Relaxed structures: RbNa2AcI6

One point defect at a time was put into RbNa2AcI6: Na vacancy (site 2 of 2); I vacancy (3-fold site). The perfect cell has 30 atoms. Its lattice was held, and the atoms relaxed.

RbNa2AcI6 (R3), relaxed in r2SCAN:
{"group": "R3", "cell": {"a": 8.362, "c": 22.696}, "sites": [["Ac", "3a", 0, 0, 0.5168], ["I", "9b", 0.0164, 0.3401, 0.7811], ["I", "9b", 0.0748, 0.7319, 0.2784], ["Na", "3a", 0, 0, 0.1979], ["Na", "3a", 0, 0, 0.7083], ["Rb", "3a", 0, 0, 0.9989]]}

RbNa2AcI6 (R3), relaxed in PBEsol:
{"group": "R3", "cell": {"a": 8.264, "c": 22.339}, "sites": [["Ac", "3a", 0, 0, 0.483], ["I", "9b", 0.0069, 0.3233, 0.886], ["I", "9b", 0.0094, 0.5978, 0.054], ["Na", "3a", 0, 0, 0.2908], ["Na", "3a", 0, 0, 0.8027], ["Rb", "3a", 0, 0, 0.0032]]}

A neutral Na vacancy (site 2 of 2) in RbNa2AcI6 (R3), 30-atom cell, spin-polarized, relaxed in r2SCAN:
29
Lattice="-8.3624 0 0 4.1812 7.242 0 0 0 -22.6959" pbc="T T T"
I 1.613 2.927 -21.614
I -2.453 4.382 -21.614
I 0.84 7.175 -21.614
Rb 0 0 -20.308
Na -4.181 2.414 -19.757
Ac 0 4.828 -19.456
I -5.547 0.097 -17.874
I -1.492 2.39 -17.874
I -5.505 4.755 -17.874
Rb -4.181 2.414 -15.242
I 0.741 2.391 -13.953
I -2.481 5.405 -13.953
I 1.74 6.688 -13.953
Na 0 4.828 -12.031
Ac 0 0 -11.834
I -1.39 2.51 -10.2
I 2.703 4.784 -10.2
I -1.313 7.191 -10.2
Na -4.181 2.414 -8.57
Rb 0 4.828 -7.507
I -2.511 0.581 -6.396
I -6.604 1.884 -6.396
I -3.429 4.777 -6.396
Na 0 0 -4.394
Ac -4.181 2.414 -4.19
I -1.301 2.381 -2.677
I 2.769 4.925 -2.677
I -1.469 7.178 -2.677
Na 0 4.828 -1.105

A neutral Na vacancy (site 2 of 2) in RbNa2AcI6 (R3), 30-atom cell, spin-polarized, relaxed in PBEsol:
29
Lattice="-8.2637 0 0 4.1319 7.1566 0 0 0 -22.339" pbc="T T T"
I 1.601 2.909 -21.267
I -2.413 4.316 -21.267
I 0.812 7.088 -21.267
Rb 0 0 -19.992
Na -4.132 2.386 -19.419
Ac 0 4.771 -19.13
I -5.483 0.1 -17.57
I -1.477 2.358 -17.57
I -5.435 4.699 -17.57
Rb -4.132 2.386 -14.946
I 0.637 2.35 -13.802
I -2.415 5.43 -13.802
I 1.778 6.534 -13.802
Na 0 4.771 -11.854
Ac 0 0 -11.658
I -1.352 2.481 -10.041
I 2.659 4.745 -10.041
I -1.307 7.086 -10.041
Na -4.132 2.386 -8.449
Rb 0 4.771 -7.33
I -2.455 0.606 -6.319
I -6.511 1.823 -6.319
I -3.429 4.727 -6.319
Na 0 0 -4.313
Ac -4.132 2.386 -4.132
I -1.303 2.334 -2.612
I 2.762 4.861 -2.612
I -1.459 7.118 -2.612
Na 0 4.771 -1.089

A neutral I vacancy (3-fold site) in RbNa2AcI6 (R3), 30-atom cell, spin-polarized, relaxed in r2SCAN:
29
Lattice="-8.3624 0 0 4.1812 7.242 0 0 0 -22.6959" pbc="T T T"
I 1.584 2.974 -21.473
I -2.465 4.422 -21.481
I 0.843 7.198 -21.448
Na -4.203 2.448 -19.614
Ac -0.037 4.854 -19.278
I -5.648 0.145 -17.759
I -1.525 2.389 -17.703
I -5.513 4.791 -17.725
Na -0.058 0.003 -15.96
Rb -4.296 2.395 -15.027
I -2.617 5.345 -13.874
I 1.677 6.731 -13.836
I 0.705 2.277 -13.673
Na -0.036 4.832 -11.991
Ac 4.067 7.1 -11.571
I -5.636 4.455 -10.209
I -1.414 6.87 -9.978
Na -3.519 2.057 -9.449
I -2.438 0.746 -6.56
I -6.596 1.944 -6.454
I -3.441 4.892 -6.468
Rb 0.034 4.964 -5.784
Na 0.032 0.093 -4.644
Ac -4.17 2.514 -4.416
I -1.245 2.537 -2.798
I 2.673 5.006 -2.796
I -1.367 7.176 -2.784
Na 0.002 4.887 -0.884
Rb -0.002 0.05 -0.141

A neutral I vacancy (3-fold site) in RbNa2AcI6 (R3), 30-atom cell, spin-polarized, relaxed in PBEsol:
29
Lattice="-8.2637 0 0 4.1319 7.1566 0 0 0 -22.339" pbc="T T T"
I -2.392 4.301 -21.194
I 1.592 2.926 -21.131
I 0.842 7.09 -21.125
Na -4.144 2.399 -19.287
Ac -0.042 4.785 -18.978
I -5.576 0.127 -17.467
I -1.557 2.403 -17.39
I -5.462 4.705 -17.439
Na -0.124 0.02 -15.737
Rb -4.328 2.375 -14.7
I -2.691 5.347 -13.634
I 1.562 6.614 -13.646
I 0.546 2.311 -13.505
Na -0.19 4.784 -11.703
Ac 3.894 7.089 -11.418
I 2.508 4.594 -9.928
I -1.522 6.994 -9.895
Na -3.645 2.271 -9.095
I -2.303 0.664 -6.496
I -3.27 4.728 -6.464
I -6.376 1.874 -6.407
Rb 0.155 4.834 -5.639
Na -8.111 0.012 -4.626
Ac -3.987 2.415 -4.369
I -1.09 2.451 -2.798
I 2.767 4.888 -2.789
I -1.262 7.038 -2.778
Na 0.079 4.791 -0.892
Rb -8.222 0.012 -0.123
